Relaxed structures: MgTiO3

In MgTiO3, one Mg atom in 8 was replaced by Be, Y or Lu. All runs used one cell of 40 atoms, in which the atoms and the lattice relaxed.

MgTiO3 (R-3), relaxed in r2SCAN+rVV10:
{"group": "R-3", "cell": {"a": 5.044, "c": 13.832}, "sites": [["Mg", "6c", 0, 0, 0.1453], ["O", "18f", 0.018, 0.6465, 0.9199], ["Ti", "6c", 0, 0, 0.356]]}

MgTiO3 (R-3), relaxed in HISS:
{"group": "R-3", "cell": {"a": 5.026, "c": 13.814}, "sites": [["Mg", "6c", 0, 0, 0.1445], ["O", "18f", 0.0175, 0.6444, 0.9207], ["Ti", "6c", 0, 0, 0.3547]]}

Be substituting for Mg in MgTiO3 (R-3), 1 in 8, relaxed in r2SCAN:
{"group": "R3", "cell": {"a": 10.042, "c": 13.973}, "sites": [["Be", "3a", 0, 0, 0.0877], ["Mg", "3a", 0, 0, 0.8535], ["Mg", "9b", 0.0021, 0.5012, 0.1474], ["Mg", "9b", 0.0114, 0.5048, 0.8544], ["O", "9b", 0.0053, 0.1621, 0.079], ["O", "9b", 0.0071, 0.6859, 0.0824], ["O", "9b", 0.0109, 0.16, 0.7474], ["O", "9b", 0.017, 0.8409, 0.5888], ["O", "9b", 0.018, 0.3438, 0.5886], ["O", "9b", 0.1568, 0.6767, 0.587], ["O", "9b", 0.1596, 0.1519, 0.2615], ["O", "9b", 0.1752, 0.4859, 0.0822], ["Ti", "3a", 0, 0, 0.3538], ["Ti", "3a", 0, 0, 0.6442], ["Ti", "9b", 0, 0.5018, 0.356], ["Ti", "9b", 0.1663, 0.8309, 0.979]]}

Be substituting for Mg in MgTiO3 (R-3), 1 in 8, relaxed in PBEsol:
{"group": "R3", "cell": {"a": 10.033, "c": 13.952}, "sites": [["Be", "3a", 0, 0, 0.0876], ["Mg", "3a", 0, 0, 0.854], ["Mg", "9b", 0.0023, 0.5015, 0.147], ["Mg", "9b", 0.0118, 0.5047, 0.8547], ["O", "9b", 0.0053, 0.1624, 0.0788], ["O", "9b", 0.0073, 0.6866, 0.0822], ["O", "9b", 0.0113, 0.1599, 0.7474], ["O", "9b", 0.0171, 0.8411, 0.589], ["O", "9b", 0.0187, 0.3442, 0.5888], ["O", "9b", 0.1562, 0.6767, 0.587], ["O", "9b", 0.1593, 0.151, 0.2614], ["O", "9b", 0.1756, 0.4859, 0.0822], ["Ti", "3a", 0, 0, 0.3537], ["Ti", "3a", 0, 0, 0.6445], ["Ti", "9b", 0, 0.5016, 0.3557], ["Ti", "9b", 0.1661, 0.8308, 0.9793]]}

Be substituting for Mg in MgTiO3 (R-3), 1 in 8, relaxed in r2SCAN+rVV10:
{"group": "R3", "cell": {"a": 10.025, "c": 13.915}, "sites": [["Be", "3a", 0, 0, 0.089], ["Mg", "3a", 0, 0, 0.8536], ["Mg", "9b", 0.0021, 0.5012, 0.1473], ["Mg", "9b", 0.011, 0.5045, 0.8545], ["O", "9b", 0.0055, 0.1624, 0.0795], ["O", "9b", 0.0074, 0.6858, 0.0824], ["O", "9b", 0.0106, 0.1597, 0.7476], ["O", "9b", 0.0168, 0.8406, 0.5886], ["O", "9b", 0.0181, 0.3436, 0.5885], ["O", "9b", 0.1571, 0.6768, 0.5869], ["O", "9b", 0.1594, 0.1517, 0.2609], ["O", "9b", 0.175, 0.4859, 0.0822], ["Ti", "3a", 0, 0, 0.3535], ["Ti", "3a", 0, 0, 0.6442], ["Ti", "9b", 0.1652, 0.8317, 0.6894], ["Ti", "9b", 0.1662, 0.8308, 0.9789]]}

Be substituting for Mg in MgTiO3 (R-3), 1 in 8, relaxed in HSE06:
{"group": "R3", "cell": {"a": 10.02, "c": 13.974}, "sites": [["Be", "3a", 0, 0, 0.0858], ["Mg", "3a", 0, 0, 0.8539], ["Mg", "9b", 0.0021, 0.5012, 0.1469], ["Mg", "9b", 0.0119, 0.5052, 0.8549], ["O", "9b", 0.0052, 0.1622, 0.0781], ["O", "9b", 0.0068, 0.6864, 0.082], ["O", "9b", 0.0116, 0.1602, 0.747], ["O", "9b", 0.0177, 0.8417, 0.5894], ["O", "9b", 0.0182, 0.3444, 0.5891], ["O", "9b", 0.1561, 0.6766, 0.5873], ["O", "9b", 0.1598, 0.1517, 0.2625], ["O", "9b", 0.1757, 0.4859, 0.082], ["Ti", "3a", 0, 0, 0.3535], ["Ti", "3a", 0, 0, 0.645], ["Ti", "9b", 0.0002, 0.5021, 0.3551], ["Ti", "9b", 0.1662, 0.8308, 0.9797]]}

Be substituting for Mg in MgTiO3 (R-3), 1 in 8, relaxed in HISS:
{"group": "R3", "cell": {"a": 9.99, "c": 13.911}, "sites": [["Be", "3a", 0, 0, 0.0871], ["Mg", "3a", 0, 0, 0.8542], ["Mg", "9b", 0.002, 0.5012, 0.1465], ["Mg", "9b", 0.0114, 0.505, 0.8553], ["O", "9b", 0.0055, 0.1627, 0.0779], ["O", "9b", 0.0069, 0.6866, 0.0816], ["O", "9b", 0.0118, 0.1601, 0.7467], ["O", "9b", 0.018, 0.842, 0.5895], ["O", "9b", 0.0186, 0.3447, 0.5895], ["O", "9b", 0.1559, 0.6767, 0.5875], ["O", "9b", 0.16, 0.1515, 0.2624], ["O", "9b", 0.1757, 0.486, 0.0817], ["Ti", "3a", 0, 0, 0.3527], ["Ti", "3a", 0, 0, 0.6455], ["Ti", "9b", 0.0001, 0.502, 0.3545], ["Ti", "9b", 0.1661, 0.8307, 0.9803]]}

Y substituting for Mg in MgTiO3 (R-3), 1 in 8, spin-polarized, relaxed in r2SCAN:
{"group": "R3", "cell": {"a": 10.205, "c": 13.997}, "sites": [["Mg", "3a", 0, 0, 0.8537], ["Mg", "9b", 0.1668, 0.8331, 0.4783], ["Mg", "9b", 0.1707, 0.8278, 0.1888], ["O", "9b", 0.0061, 0.6877, 0.082], ["O", "9b", 0.0065, 0.1552, 0.7468], ["O", "9b", 0.0108, 0.2015, 0.0782], ["O", "9b", 0.0177, 0.3433, 0.5848], ["O", "9b", 0.0248, 0.8435, 0.5856], ["O", "9b", 0.1587, 0.6725, 0.5892], ["O", "9b", 0.1592, 0.1522, 0.2562], ["O", "9b", 0.1732, 0.0183, 0.4142], ["Ti", "3a", 0, 0, 0.3596], ["Ti", "3a", 0, 0, 0.6493], ["Ti", "9b", 0.0017, 0.4979, 0.6437], ["Ti", "9b", 0.0112, 0.5087, 0.3526], ["Y", "3a", 0, 0, 0.1362]]}

Y substituting for Mg in MgTiO3 (R-3), 1 in 8, spin-polarized, relaxed in PBEsol:
{"group": "R3", "cell": {"a": 10.185, "c": 13.972}, "sites": [["Mg", "3a", 0, 0, 0.8545], ["Mg", "9b", 0.167, 0.833, 0.4777], ["Mg", "9b", 0.1713, 0.8286, 0.1893], ["O", "9b", 0.0066, 0.6883, 0.0818], ["O", "9b", 0.0068, 0.1543, 0.7464], ["O", "9b", 0.0103, 0.2015, 0.0791], ["O", "9b", 0.0192, 0.3441, 0.585], ["O", "9b", 0.0244, 0.8459, 0.5855], ["O", "9b", 0.1581, 0.6733, 0.5894], ["O", "9b", 0.1588, 0.1516, 0.2558], ["O", "9b", 0.1735, 0.0187, 0.4138], ["Ti", "3a", 0, 0, 0.3585], ["Ti", "3a", 0, 0, 0.6489], ["Ti", "9b", 0.0011, 0.4979, 0.6443], ["Ti", "9b", 0.0098, 0.5078, 0.3525], ["Y", "3a", 0, 0, 0.136]]}

Y substituting for Mg in MgTiO3 (R-3), 1 in 8, spin-polarized, relaxed in r2SCAN+rVV10:
{"group": "R3", "cell": {"a": 10.186, "c": 13.946}, "sites": [["Mg", "3a", 0, 0, 0.8537], ["Mg", "9b", 0.1667, 0.8329, 0.4782], ["Mg", "9b", 0.1708, 0.8281, 0.1889], ["O", "9b", 0.0062, 0.155, 0.7469], ["O", "9b", 0.0064, 0.688, 0.0822], ["O", "9b", 0.0108, 0.2018, 0.0786], ["O", "9b", 0.0179, 0.3432, 0.5847], ["O", "9b", 0.0245, 0.8433, 0.5854], ["O", "9b", 0.159, 0.1525, 0.2562], ["O", "9b", 0.1591, 0.6728, 0.5891], ["O", "9b", 0.1733, 0.0182, 0.4142], ["Ti", "3a", 0, 0, 0.3595], ["Ti", "3a", 0, 0, 0.6491], ["Ti", "9b", 0.0015, 0.498, 0.6438], ["Ti", "9b", 0.0111, 0.5085, 0.3526], ["Y", "3a", 0, 0, 0.1358]]}

Y substituting for Mg in MgTiO3 (R-3), 1 in 8, spin-polarized, relaxed in HSE06:
{"group": "R3", "cell": {"a": 10.196, "c": 13.978}, "sites": [["Mg", "3a", 0, 0, 0.8533], ["Mg", "9b", 0, 0.5, 0.1444], ["Mg", "9b", 0.1702, 0.8272, 0.1896], ["O", "9b", 0.0055, 0.6882, 0.081], ["O", "9b", 0.0089, 0.1589, 0.7466], ["O", "9b", 0.0106, 0.2007, 0.0775], ["O", "9b", 0.0176, 0.3439, 0.5855], ["O", "9b", 0.0265, 0.8403, 0.5862], ["O", "9b", 0.1586, 0.6714, 0.5896], ["O", "9b", 0.1592, 0.151, 0.2566], ["O", "9b", 0.1731, 0.0196, 0.4141], ["Ti", "3a", 0, 0, 0.3595], ["Ti", "3a", 0, 0, 0.6493], ["Ti", "9b", 0.0021, 0.4983, 0.6441], ["Ti", "9b", 0.0106, 0.5081, 0.3518], ["Y", "3a", 0, 0, 0.1367]]}

Y substituting for Mg in MgTiO3 (R-3), 1 in 8, spin-polarized, relaxed in HISS:
{"group": "R3", "cell": {"a": 10.172, "c": 13.918}, "sites": [["Mg", "3a", 0, 0, 0.8529], ["Mg", "9b", 0.1666, 0.833, 0.4772], ["Mg", "9b", 0.1704, 0.8275, 0.1901], ["O", "9b", 0.0057, 0.689, 0.0805], ["O", "9b", 0.0096, 0.1598, 0.7462], ["O", "9b", 0.0109, 0.2011, 0.0777], ["O", "9b", 0.018, 0.3444, 0.5861], ["O", "9b", 0.0268, 0.8392, 0.5862], ["O", "9b", 0.1589, 0.1507, 0.257], ["O", "9b", 0.159, 0.6714, 0.59], ["O", "9b", 0.1731, 0.0199, 0.414], ["Ti", "3a", 0, 0, 0.3593], ["Ti", "3a", 0, 0, 0.6487], ["Ti", "9b", 0.0019, 0.4988, 0.6448], ["Ti", "9b", 0.0097, 0.5069, 0.3511], ["Y", "3a", 0, 0, 0.1367]]}

Lu substituting for Mg in MgTiO3 (R-3), 1 in 8, spin-polarized, relaxed in r2SCAN:
{"group": "R3", "cell": {"a": 10.185, "c": 13.982}, "sites": [["Lu", "3a", 0, 0, 0.1397], ["Mg", "3a", 0, 0, 0.8539], ["Mg", "9b", 0.1668, 0.833, 0.4785], ["Mg", "9b", 0.17, 0.8283, 0.1887], ["O", "9b", 0.007, 0.6872, 0.0814], ["O", "9b", 0.0072, 0.1561, 0.747], ["O", "9b", 0.0107, 0.1962, 0.0782], ["O", "9b", 0.0176, 0.3434, 0.5853], ["O", "9b", 0.0243, 0.8433, 0.5858], ["O", "9b", 0.1578, 0.6728, 0.5879], ["O", "9b", 0.1586, 0.1512, 0.2556], ["O", "9b", 0.174, 0.0186, 0.4142], ["Ti", "3a", 0, 0, 0.3599], ["Ti", "3a", 0, 0, 0.6492], ["Ti", "9b", 0.0022, 0.4989, 0.6438], ["Ti", "9b", 0.0101, 0.5083, 0.3528]]}

Lu substituting for Mg in MgTiO3 (R-3), 1 in 8, spin-polarized, relaxed in PBEsol:
{"group": "R3", "cell": {"a": 10.167, "c": 13.963}, "sites": [["Lu", "3a", 0, 0, 0.1396], ["Mg", "3a", 0, 0, 0.8546], ["Mg", "9b", 0.167, 0.3341, 0.4779], ["Mg", "9b", 0.1706, 0.8289, 0.1892], ["O", "9b", 0.0074, 0.6877, 0.0813], ["O", "9b", 0.0076, 0.1553, 0.7466], ["O", "9b", 0.0103, 0.1964, 0.0789], ["O", "9b", 0.0189, 0.3441, 0.5854], ["O", "9b", 0.024, 0.8456, 0.5858], ["O", "9b", 0.1571, 0.6737, 0.5881], ["O", "9b", 0.1581, 0.1508, 0.2553], ["O", "9b", 0.1743, 0.019, 0.4139], ["Ti", "3a", 0, 0, 0.359], ["Ti", "3a", 0, 0, 0.6489], ["Ti", "9b", 0.0015, 0.4988, 0.6444], ["Ti", "9b", 0.0086, 0.5074, 0.3526]]}

Lu substituting for Mg in MgTiO3 (R-3), 1 in 8, spin-polarized, relaxed in r2SCAN+rVV10:
{"group": "R3", "cell": {"a": 10.166, "c": 13.931}, "sites": [["Lu", "3a", 0, 0, 0.1393], ["Mg", "3a", 0, 0, 0.8539], ["Mg", "9b", 0.1667, 0.8329, 0.4784], ["Mg", "9b", 0.1701, 0.8286, 0.1888], ["O", "9b", 0.0069, 0.1559, 0.7471], ["O", "9b", 0.0073, 0.6873, 0.0816], ["O", "9b", 0.0107, 0.1965, 0.0785], ["O", "9b", 0.0177, 0.3433, 0.5852], ["O", "9b", 0.0241, 0.843, 0.5855], ["O", "9b", 0.1582, 0.6731, 0.5879], ["O", "9b", 0.1583, 0.1514, 0.2555], ["O", "9b", 0.1742, 0.0184, 0.4142], ["Ti", "3a", 0, 0, 0.3598], ["Ti", "3a", 0, 0, 0.649], ["Ti", "9b", 0.002, 0.4989, 0.6439], ["Ti", "9b", 0.01, 0.5081, 0.3528]]}

Lu substituting for Mg in MgTiO3 (R-3), 1 in 8, spin-polarized, relaxed in HSE06:
{"group": "R3", "cell": {"a": 10.181, "c": 13.965}, "sites": [["Lu", "3a", 0, 0, 0.1393], ["Mg", "3a", 0, 0, 0.8534], ["Mg", "9b", 0, 0.5, 0.1446], ["Mg", "9b", 0.1696, 0.8276, 0.1896], ["O", "9b", 0.0062, 0.6877, 0.0805], ["O", "9b", 0.0095, 0.1596, 0.7468], ["O", "9b", 0.0106, 0.1968, 0.0775], ["O", "9b", 0.0175, 0.3439, 0.5859], ["O", "9b", 0.0262, 0.84, 0.5864], ["O", "9b", 0.1579, 0.6716, 0.5886], ["O", "9b", 0.1587, 0.1503, 0.2561], ["O", "9b", 0.1737, 0.0197, 0.4141], ["Ti", "3a", 0, 0, 0.3597], ["Ti", "3a", 0, 0, 0.6493], ["Ti", "9b", 0.0025, 0.4991, 0.6441], ["Ti", "9b", 0.0098, 0.5078, 0.3519]]}

Lu substituting for Mg in MgTiO3 (R-3), 1 in 8, spin-polarized, relaxed in HISS:
{"group": "R3", "cell": {"a": 10.157, "c": 13.904}, "sites": [["Lu", "3a", 0, 0, 0.1392], ["Mg", "3a", 0, 0, 0.853], ["Mg", "9b", 0.1665, 0.833, 0.4774], ["Mg", "9b", 0.1698, 0.8279, 0.19], ["O", "9b", 0.0064, 0.6885, 0.08], ["O", "9b", 0.0101, 0.1606, 0.7464], ["O", "9b", 0.0108, 0.1971, 0.0777], ["O", "9b", 0.018, 0.3444, 0.5865], ["O", "9b", 0.0264, 0.8389, 0.5863], ["O", "9b", 0.1582, 0.6715, 0.589], ["O", "9b", 0.1584, 0.1498, 0.2563], ["O", "9b", 0.1737, 0.0201, 0.414], ["Ti", "3a", 0, 0, 0.3594], ["Ti", "3a", 0, 0, 0.6488], ["Ti", "9b", 0.0024, 0.4995, 0.6449], ["Ti", "9b", 0.0089, 0.5068, 0.3513]]}
